Relaxed structures: WHfS2Te2

Hydrostatic pressure was applied to WHfS2Te2. The atoms and the lattice relaxed at each pressure.

WHfS2Te2 (P-3m1), at 3 GPa, relaxed in r2SCAN+D3(BJ) (VASP):
{"group": "P-3m1", "cell": {"a": 3.28, "c": 27.075}, "sites": [["Hf", "2d", "1/3", "2/3", 0.6413], ["S", "2d", "1/3", "2/3", 0.8353], ["S", "2d", "1/3", "2/3", 0.9475], ["Te", "2d", "1/3", "2/3", 0.2784], ["Te", "2d", "1/3", "2/3", 0.439], ["W", "2d", "1/3", "2/3", 0.1085]]}

WHfS2Te2 (P-3m1), at 3 GPa, relaxed in rev-vdW-DF2 (VASP):
{"group": "P-3m1", "cell": {"a": 3.278, "c": 27.074}, "sites": [["Hf", "2d", "1/3", "2/3", 0.6415], ["S", "2d", "1/3", "2/3", 0.8348], ["S", "2d", "1/3", "2/3", 0.9483], ["Te", "2d", "1/3", "2/3", 0.277], ["Te", "2d", "1/3", "2/3", 0.44], ["W", "2d", "1/3", "2/3", 0.1084]]}

WHfS2Te2 (P-3m1), at 4.5 GPa, relaxed in r2SCAN+D3(BJ) (VASP):
{"group": "P-3m1", "cell": {"a": 3.264, "c": 26.773}, "sites": [["Hf", "2d", "1/3", "2/3", 0.6414], ["S", "2d", "1/3", "2/3", 0.8347], ["S", "2d", "1/3", "2/3", 0.9483], ["Te", "2d", "1/3", "2/3", 0.2775], ["Te", "2d", "1/3", "2/3", 0.4399], ["W", "2d", "1/3", "2/3", 0.1085]]}

WHfS2Te2 (P-3m1), at 4.5 GPa, relaxed in rev-vdW-DF2 (VASP):
{"group": "P-3m1", "cell": {"a": 3.26, "c": 26.815}, "sites": [["Hf", "2d", "1/3", "2/3", 0.6417], ["S", "2d", "1/3", "2/3", 0.8343], ["S", "2d", "1/3", "2/3", 0.9491], ["Te", "2d", "1/3", "2/3", 0.2758], ["Te", "2d", "1/3", "2/3", 0.4408], ["W", "2d", "1/3", "2/3", 0.1082]]}
